Relaxed structures: GeSSe

In GeSSe, every Ge atom was replaced by Si or Sn. Each began in the structure of GeSSe, and the atoms and the lattice relaxed within its symmetry.

GeSSe (Cc), relaxed in r2SCAN (our DFT code):
{"group": "Cc", "cell": {"a": 8.224, "b": 8.286, "c": 6.094, "beta": 130.59}, "sites": [["Ge", "4a", 0.3719, 0.3792, 0.9998], ["S", "4a", 0.2597, 0.3901, 0.2491], ["Se", "4a", 0.2435, 0.1304, 0.7511]]}

GeSSe (Cc), relaxed in optB88-vdW (VASP):
{"group": "Cc", "cell": {"a": 7.955, "b": 8.008, "c": 6.186, "beta": 128.28}, "sites": [["Ge", "4a", 0.3714, 0.3792, 0], ["S", "4a", 0.2496, 0.3799, 0.2497], ["Se", "4a", 0.254, 0.1195, 0.7503]]}

GeSSe (Cc), relaxed in LAK (VASP):
{"group": "Cc", "cell": {"a": 8.224, "b": 8.292, "c": 6.19, "beta": 129.69}, "sites": [["Ge", "4a", 0.3717, 0.3789, 0.9998], ["S", "4a", 0.2592, 0.3903, 0.2491], ["Se", "4a", 0.2441, 0.1293, 0.751]]}

GeSSe (Cc), relaxed in MS1 (VASP):
{"group": "Cc", "cell": {"a": 8.4, "b": 8.442, "c": 6.129, "beta": 131.39}, "sites": [["Ge", "4a", 0.3734, 0.3811, 0.0006], ["S", "4a", 0.2613, 0.3946, 0.2448], ["Se", "4a", 0.2403, 0.1344, 0.7546]]}

SiSSe (Cc), relaxed in r2SCAN (our DFT code):
{"group": "Cc", "cell": {"a": 8.092, "b": 8.151, "c": 5.915, "beta": 131.19}, "sites": [["S", "4a", 0.2659, 0.395, 0.25], ["Se", "4a", 0.2378, 0.1363, 0.7501], ["Si", "4a", 0.3713, 0.3801, 0.9999]]}

SiSSe (Cc), relaxed in PBEsol (our DFT code):
{"group": "Cc", "cell": {"a": 7.993, "b": 8.058, "c": 5.853, "beta": 131.19}, "sites": [["S", "4a", 0.2614, 0.391, 0.2497], ["Se", "4a", 0.2423, 0.132, 0.7505], ["Si", "4a", 0.3712, 0.3802, 0.9998]]}

SiSSe (Cc), relaxed in MS1 (VASP):
{"group": "Cc", "cell": {"a": 8.237, "b": 8.296, "c": 5.94, "beta": 131.77}, "sites": [["S", "4a", 0.2698, 0.3987, 0.2503], ["Se", "4a", 0.2339, 0.14, 0.7498], ["Si", "4a", 0.3714, 0.3804, 0.9999]]}

SnSSe (Cc), relaxed in optB88-vdW (VASP):
{"group": "Cc", "cell": {"a": 8.037, "b": 8.068, "c": 6.652, "beta": 125.63}, "sites": [["S", "4a", 0.2364, 0.3704, 0.2478], ["Se", "4a", 0.2659, 0.1051, 0.7518], ["Sn", "4a", 0.3727, 0.3772, 0.0003]]}

SnSSe (Cc), relaxed in LAK (VASP):
{"group": "Cc", "cell": {"a": 8.385, "b": 8.449, "c": 6.656, "beta": 127.33}, "sites": [["S", "4a", 0.2479, 0.3827, 0.2475], ["Se", "4a", 0.2545, 0.1169, 0.7526], ["Sn", "4a", 0.3725, 0.3768, 0.9999]]}

SnSSe (Cc), relaxed in MS1 (VASP):
{"group": "Cc", "cell": {"a": 8.651, "b": 8.717, "c": 6.598, "beta": 129.3}, "sites": [["S", "4a", 0.2535, 0.3866, 0.2476], ["Se", "4a", 0.249, 0.1235, 0.7529], ["Sn", "4a", 0.3725, 0.3775, 0.9995]]}

SiSSe (Cc), held on the lattice of GeSSe, relaxed in r2SCAN (our DFT code):
{"group": "Cc", "cell": {"a": 8.224, "b": 8.286, "c": 6.094, "beta": 130.59}, "sites": [["S", "4a", 0.2705, 0.401, 0.2485], ["Se", "4a", 0.233, 0.141, 0.7516], ["Si", "4a", 0.3715, 0.3802, 0.9998]]}

SiSSe (Cc), held on the lattice of GeSSe, relaxed in PBEsol (our DFT code):
{"group": "Cc", "cell": {"a": 8.051, "b": 8.118, "c": 6.049, "beta": 129.94}, "sites": [["S", "4a", 0.265, 0.3962, 0.2482], ["Se", "4a", 0.2385, 0.1356, 0.7519], ["Si", "4a", 0.3714, 0.3802, 0.9999]]}

SiSSe (Cc), held on the lattice of GeSSe, relaxed in MS1 (VASP):
{"group": "Cc", "cell": {"a": 8.399, "b": 8.439, "c": 6.131, "beta": 131.4}, "sites": [["S", "4a", 0.2744, 0.4048, 0.248], ["Se", "4a", 0.229, 0.1448, 0.7519], ["Si", "4a", 0.3716, 0.3806, 0.0001]]}
